Relaxed structures: WMo

Biaxial strain was applied to WMo in the (001) plane. Positive strain is tensile. Indices refer to the conventional cell of the ordered crystal (Cmmm). On the cubic axes of the simpler crystal in which Mo and W aren't told apart, (001) is of the type {110}. The atoms and the rest of the lattice relaxed, so that the only stress is the imposed one.

WMo (Cmmm), -1.2% biaxial strain in the (001) plane, relaxed in PBE (VASP):
{"group": "Cmmm", "cell": {"a": 3.137, "b": 4.447, "c": 4.524}, "sites": [["Mo", "2a", 0, 0, 0], ["W", "2c", 0, 0.5, 0.5]]}

WMo (Cmmm), -2.4% biaxial strain in the (001) plane, relaxed in PBE (VASP):
{"group": "Cmmm", "cell": {"a": 3.099, "b": 4.393, "c": 4.576}, "sites": [["Mo", "2a", 0, 0, 0], ["W", "2c", 0, 0.5, 0.5]]}

WMo (Cmmm), -3.6% biaxial strain in the (001) plane, relaxed in PBE (VASP):
{"group": "Cmmm", "cell": {"a": 3.061, "b": 4.339, "c": 4.624}, "sites": [["Mo", "2a", 0, 0, 0], ["W", "2c", 0, 0.5, 0.5]]}

WMo (Cmmm), -3.6% biaxial strain in the (001) plane, other dimensions held, relaxed in PBE (VASP):
{"group": "Cmmm", "cell": {"a": 3.061, "b": 4.339, "c": 4.476}, "sites": [["Mo", "2a", 0, 0, 0], ["W", "2c", 0, 0.5, 0.5]]}
